Relaxed structures: CoAl6

The outermost plane of Al on both faces of a (100) film of CoAl6 was replaced by Fe, Cu or Ru. The film has 14 atoms in its cell. They relaxed, at the in-plane lattice that an earlier step gave it.

A (100) film of CoAl6, about 9 Å thick ({310} on the underlying cubic axes), relaxed in PBE:
14
Lattice="3.9097 0 0 0 6.1716 0 0 0 21.1437" pbc="T T F"
Al 1.955 5.899 6.767
Al 0 1.446 7.186
Al 1.955 3.41 7.593
Al 0 5.233 8.726
Co 0 2.861 9.121
Al 1.955 1.198 9.259
Al 1.955 3.822 10.234
Al 0 0.61 10.91
Al 0 3.234 11.884
Co 1.955 1.571 12.022
Al 1.955 5.37 12.417
Al 0 1.022 13.55
Al 1.955 2.986 13.958
Al 0 4.704 14.377

A (100) film of CoAl6, about 9 Å thick ({310} on the underlying cubic axes), with Fe for the outermost Al, spin-polarized, relaxed in PBE:
14
Lattice="3.9097 0 0 0 6.1716 0 0 0 20.6137" pbc="T T F"
Al 1.955 2.219 7.15
Fe 1.955 5.303 7.283
Al 0 0.462 7.562
Al 0 3.974 7.565
Co 0 2.217 9.283
Al 1.955 0.619 9.373
Al 1.955 3.815 9.376
Al 0 0.617 11.238
Al 0 3.812 11.24
Co 1.955 2.215 11.331
Al 1.955 0.457 13.049
Al 1.955 3.969 13.052
Fe 0 5.3 13.33
Al 0 2.212 13.464

A (100) film of CoAl6, about 9 Å thick ({310} on the underlying cubic axes), with Cu for the outermost Al, relaxed in PBE:
14
Lattice="3.9097 0 0 0 6.1716 0 0 0 20.6137" pbc="T T F"
Cu 1.955 5.708 6.99
Al 0 1.208 7.066
Al 1.955 3.182 7.303
Al 0 4.927 8.317
Al 1.955 1.049 9.011
Co 0 2.634 9.22
Al 1.955 3.951 9.951
Al 0 0.48 10.662
Co 1.955 1.797 11.394
Al 0 3.383 11.603
Al 1.955 5.676 12.297
Al 0 1.25 13.311
Al 1.955 3.223 13.548
Cu 0 4.895 13.624

A (100) film of CoAl6, about 9 Å thick ({310} on the underlying cubic axes), with Ru for the outermost Al, relaxed in PBE:
14
Lattice="3.9097 0 0 0 6.1716 0 0 0 20.6137" pbc="T T F"
Al 1.955 2.216 7.097
Ru 1.955 5.302 7.213
Al 0 0.497 7.585
Al 0 3.935 7.585
Co 0 2.216 9.307
Al 1.955 0.623 9.367
Al 1.955 3.81 9.368
Al 0 0.622 11.246
Al 0 3.809 11.247
Co 1.955 2.216 11.307
Al 1.955 0.497 13.028
Al 1.955 3.934 13.029
Ru 0 5.301 13.401
Al 0 2.215 13.517
